Relaxed structures: C14H4Te12

Hydrostatic pressure was applied to C14H4Te12. The atoms and the lattice relaxed at each pressure.

C14H4Te12 (P-1), relaxed in r2SCAN+rVV10:
{"group": "P-1", "cell": {"a": 6.858, "b": 6.891, "c": 14.047, "alpha": 98.42, "beta": 103.39, "gamma": 100.59}, "sites": [["C", "2i", 0.0043, 0.916, 0.0184], ["C", "2i", 0.2322, 0.5082, 0.4845], ["C", "2i", 0.2556, 0.3448, 0.5217], ["C", "2i", 0.2805, 0.8998, 0.8798], ["C", "2i", 0.3062, 0.3092, 0.2848], ["C", "2i", 0.3254, 0.1425, 0.321], ["C", "2i", 0.4054, 0.857, 0.8231], ["H", "2i", 0.275, 0.6575, 0.5319], ["H", "2i", 0.3199, 0.3553, 0.6013], ["Te", "2i", 0.1226, 0.5005, 0.3311], ["Te", "2i", 0.161, 0.1619, 0.8791], ["Te", "2i", 0.1835, 0.7177, 0.9767], ["Te", "2i", 0.1926, 0.0544, 0.4342], ["Te", "2i", 0.4707, 0.4016, 0.1838], ["Te", "2i", 0.4844, 0.039, 0.723]]}

C14H4Te12 (P-1), relaxed in HSE06+D3(BJ):
{"group": "P-1", "cell": {"a": 6.694, "b": 6.75, "c": 13.637, "alpha": 76.9, "beta": 76.97, "gamma": 79.55}, "sites": [["C", "2i", 0.0003, 0.1436, 0.6805], ["C", "2i", 0.0151, 0.9136, 0.9818], ["C", "2i", 0.0186, 0.685, 0.2834], ["C", "2i", 0.2525, 0.5142, 0.5141], ["C", "2i", 0.268, 0.3464, 0.4768], ["C", "2i", 0.4023, 0.1016, 0.8806], ["C", "2i", 0.4151, 0.855, 0.1762], ["H", "2i", 0.2563, 0.6649, 0.4649], ["H", "2i", 0.2844, 0.3547, 0.395], ["Te", "2i", 0.2071, 0.2875, 0.9778], ["Te", "2i", 0.2099, 0.5115, 0.6707], ["Te", "2i", 0.2327, 0.0437, 0.2752], ["Te", "2i", 0.2468, 0.0536, 0.5667], ["Te", "2i", 0.2855, 0.5913, 0.1823], ["Te", "2i", 0.2861, 0.8324, 0.8806]]}

C14H4Te12 (P-1), at 1.5 GPa, relaxed in r2SCAN+D3(BJ):
{"group": "P-1", "cell": {"a": 6.654, "b": 6.749, "c": 13.607, "alpha": 76.92, "beta": 77.58, "gamma": 79.38}, "sites": [["C", "2i", 0.0014, 0.1449, 0.6794], ["C", "2i", 0.0148, 0.9133, 0.9817], ["C", "2i", 0.018, 0.6829, 0.2844], ["C", "2i", 0.2539, 0.5164, 0.5125], ["C", "2i", 0.2703, 0.3476, 0.4753], ["C", "2i", 0.4024, 0.1018, 0.8798], ["C", "2i", 0.4144, 0.8551, 0.1769], ["H", "2i", 0.2578, 0.6671, 0.463], ["H", "2i", 0.2874, 0.3549, 0.3934], ["Te", "2i", 0.2075, 0.2895, 0.9773], ["Te", "2i", 0.2102, 0.5157, 0.6696], ["Te", "2i", 0.2305, 0.0458, 0.2754], ["Te", "2i", 0.2483, 0.0537, 0.5656], ["Te", "2i", 0.2854, 0.5903, 0.1822], ["Te", "2i", 0.2858, 0.8313, 0.88]]}

C14H4Te12 (P-1), at 1.5 GPa, relaxed in r2SCAN+rVV10:
{"group": "P-1", "cell": {"a": 6.645, "b": 6.75, "c": 13.592, "alpha": 76.85, "beta": 77.7, "gamma": 79.3}, "sites": [["C", "2i", 0.0017, 0.1444, 0.6794], ["C", "2i", 0.0146, 0.9134, 0.9816], ["C", "2i", 0.0175, 0.6835, 0.2843], ["C", "2i", 0.2539, 0.5162, 0.5123], ["C", "2i", 0.2701, 0.3474, 0.475], ["C", "2i", 0.4027, 0.1014, 0.88], ["C", "2i", 0.4137, 0.8559, 0.1766], ["H", "2i", 0.2574, 0.6673, 0.4627], ["H", "2i", 0.2867, 0.3548, 0.3929], ["Te", "2i", 0.2079, 0.2896, 0.9774], ["Te", "2i", 0.2113, 0.5146, 0.6698], ["Te", "2i", 0.23, 0.0469, 0.275], ["Te", "2i", 0.2487, 0.0531, 0.5655], ["Te", "2i", 0.2847, 0.5913, 0.1816], ["Te", "2i", 0.2858, 0.8312, 0.8798]]}

C14H4Te12 (P-1), at 1.5 GPa, relaxed in HSE06+D3(BJ):
{"group": "P-1", "cell": {"a": 6.527, "b": 6.628, "c": 13.243, "alpha": 76.96, "beta": 78.91, "gamma": 79.16}, "sites": [["C", "2i", 0.0056, 0.1438, 0.6807], ["C", "2i", 0.0155, 0.6803, 0.2833], ["C", "2i", 0.0156, 0.9113, 0.9819], ["C", "2i", 0.2543, 0.5211, 0.5114], ["C", "2i", 0.272, 0.349, 0.4741], ["C", "2i", 0.404, 0.102, 0.8805], ["C", "2i", 0.412, 0.8548, 0.1764], ["H", "2i", 0.2584, 0.674, 0.4604], ["H", "2i", 0.291, 0.3553, 0.3902], ["Te", "2i", 0.208, 0.2929, 0.9781], ["Te", "2i", 0.2111, 0.5225, 0.671], ["Te", "2i", 0.225, 0.0514, 0.2736], ["Te", "2i", 0.2522, 0.0516, 0.5659], ["Te", "2i", 0.2837, 0.5866, 0.1808], ["Te", "2i", 0.2903, 0.8255, 0.8819]]}

C14H4Te12 (P-1), at 3 GPa, relaxed in r2SCAN+D3(BJ):
{"group": "P-1", "cell": {"a": 6.515, "b": 6.659, "c": 13.253, "alpha": 77.14, "beta": 79.23, "gamma": 79.25}, "sites": [["C", "2i", 0.0047, 0.146, 0.6795], ["C", "2i", 0.0152, 0.9116, 0.9818], ["C", "2i", 0.0166, 0.6784, 0.2843], ["C", "2i", 0.2555, 0.5211, 0.5105], ["C", "2i", 0.274, 0.3488, 0.4734], ["C", "2i", 0.4029, 0.1026, 0.8796], ["C", "2i", 0.4125, 0.8544, 0.1774], ["H", "2i", 0.2612, 0.6727, 0.4594], ["H", "2i", 0.2945, 0.3537, 0.3897], ["Te", "2i", 0.2084, 0.2946, 0.9776], ["Te", "2i", 0.2099, 0.5256, 0.6703], ["Te", "2i", 0.225, 0.0515, 0.2741], ["Te", "2i", 0.2524, 0.0524, 0.5654], ["Te", "2i", 0.2853, 0.5861, 0.1809], ["Te", "2i", 0.2893, 0.8261, 0.8809]]}

C14H4Te12 (P-1), at 3 GPa, relaxed in r2SCAN+rVV10:
{"group": "P-1", "cell": {"a": 6.512, "b": 6.662, "c": 13.25, "alpha": 77.09, "beta": 79.29, "gamma": 79.18}, "sites": [["C", "2i", 0.0049, 0.1456, 0.6795], ["C", "2i", 0.015, 0.9117, 0.9817], ["C", "2i", 0.0161, 0.6791, 0.2841], ["C", "2i", 0.2555, 0.5208, 0.5103], ["C", "2i", 0.2737, 0.3486, 0.4731], ["C", "2i", 0.4032, 0.1022, 0.8798], ["C", "2i", 0.4118, 0.8552, 0.177], ["H", "2i", 0.2605, 0.6728, 0.4592], ["H", "2i", 0.2934, 0.3536, 0.3893], ["Te", "2i", 0.2085, 0.2948, 0.9775], ["Te", "2i", 0.2112, 0.5241, 0.6704], ["Te", "2i", 0.2247, 0.0522, 0.2739], ["Te", "2i", 0.2526, 0.0518, 0.5653], ["Te", "2i", 0.2848, 0.5869, 0.1804], ["Te", "2i", 0.2892, 0.8263, 0.8807]]}

C14H4Te12 (P-1), at 3 GPa, relaxed in HSE06+D3(BJ):
{"group": "P-1", "cell": {"a": 6.418, "b": 6.55, "c": 12.971, "alpha": 77.01, "beta": 80.22, "gamma": 78.88}, "sites": [["C", "2i", 0.0086, 0.1433, 0.6808], ["C", "2i", 0.0138, 0.6781, 0.2831], ["C", "2i", 0.016, 0.9098, 0.9821], ["C", "2i", 0.2559, 0.524, 0.5099], ["C", "2i", 0.2749, 0.3493, 0.4725], ["C", "2i", 0.4049, 0.102, 0.8805], ["C", "2i", 0.4104, 0.8547, 0.1768], ["H", "2i", 0.2613, 0.6781, 0.4578], ["H", "2i", 0.2964, 0.3542, 0.3873], ["Te", "2i", 0.2088, 0.2963, 0.9785], ["Te", "2i", 0.2116, 0.5284, 0.6718], ["Te", "2i", 0.2208, 0.0561, 0.2731], ["Te", "2i", 0.2547, 0.049, 0.5654], ["Te", "2i", 0.2837, 0.5834, 0.1803], ["Te", "2i", 0.2932, 0.821, 0.8828]]}

C14H4Te12 (P-1), at 4.5 GPa, relaxed in r2SCAN+D3(BJ):
{"group": "P-1", "cell": {"a": 6.416, "b": 6.597, "c": 12.985, "alpha": 77.27, "beta": 80.43, "gamma": 79.13}, "sites": [["C", "2i", 0.0067, 0.1464, 0.6796], ["C", "2i", 0.0155, 0.9102, 0.982], ["C", "2i", 0.016, 0.6757, 0.284], ["C", "2i", 0.2569, 0.5235, 0.5091], ["C", "2i", 0.2773, 0.3486, 0.4721], ["C", "2i", 0.4027, 0.1031, 0.8792], ["C", "2i", 0.4115, 0.8541, 0.1779], ["H", "2i", 0.2641, 0.6755, 0.4567], ["H", "2i", 0.3012, 0.3517, 0.3871], ["Te", "2i", 0.2083, 0.2991, 0.9771], ["Te", "2i", 0.2088, 0.5322, 0.6709], ["Te", "2i", 0.2217, 0.0554, 0.2735], ["Te", "2i", 0.2547, 0.0504, 0.5652], ["Te", "2i", 0.2864, 0.5831, 0.1802], ["Te", "2i", 0.2917, 0.8227, 0.8814]]}

C14H4Te12 (P-1), at 4.5 GPa, relaxed in r2SCAN+rVV10:
{"group": "P-1", "cell": {"a": 6.415, "b": 6.602, "c": 12.986, "alpha": 77.19, "beta": 80.48, "gamma": 79.06}, "sites": [["C", "2i", 0.0067, 0.1461, 0.6797], ["C", "2i", 0.0154, 0.9104, 0.9819], ["C", "2i", 0.0157, 0.6763, 0.2838], ["C", "2i", 0.257, 0.5233, 0.509], ["C", "2i", 0.2771, 0.3486, 0.4719], ["C", "2i", 0.4029, 0.1028, 0.8794], ["C", "2i", 0.4109, 0.8548, 0.1775], ["H", "2i", 0.2641, 0.6757, 0.4566], ["H", "2i", 0.3006, 0.3517, 0.3868], ["Te", "2i", 0.2085, 0.2991, 0.9771], ["Te", "2i", 0.2098, 0.531, 0.671], ["Te", "2i", 0.2213, 0.0561, 0.2731], ["Te", "2i", 0.2548, 0.0502, 0.5653], ["Te", "2i", 0.2861, 0.5839, 0.1798], ["Te", "2i", 0.2917, 0.8229, 0.8813]]}

C14H4Te12 (P-1), at 4.5 GPa, relaxed in HSE06+D3(BJ):
{"group": "P-1", "cell": {"a": 6.336, "b": 6.492, "c": 12.75, "alpha": 77.0, "beta": 81.28, "gamma": 78.68}, "sites": [["C", "2i", 0.0103, 0.1428, 0.6811], ["C", "2i", 0.0134, 0.6765, 0.2827], ["C", "2i", 0.0163, 0.9086, 0.9823], ["C", "2i", 0.2572, 0.5263, 0.5089], ["C", "2i", 0.2777, 0.3493, 0.4717], ["C", "2i", 0.405, 0.102, 0.8803], ["C", "2i", 0.4097, 0.8548, 0.1774], ["H", "2i", 0.2642, 0.6813, 0.4557], ["H", "2i", 0.3028, 0.3529, 0.3853], ["Te", "2i", 0.2089, 0.2996, 0.978], ["Te", "2i", 0.2105, 0.5332, 0.6726], ["Te", "2i", 0.2179, 0.06, 0.2725], ["Te", "2i", 0.2563, 0.0471, 0.5654], ["Te", "2i", 0.2848, 0.581, 0.1801], ["Te", "2i", 0.2949, 0.8177, 0.8834]]}
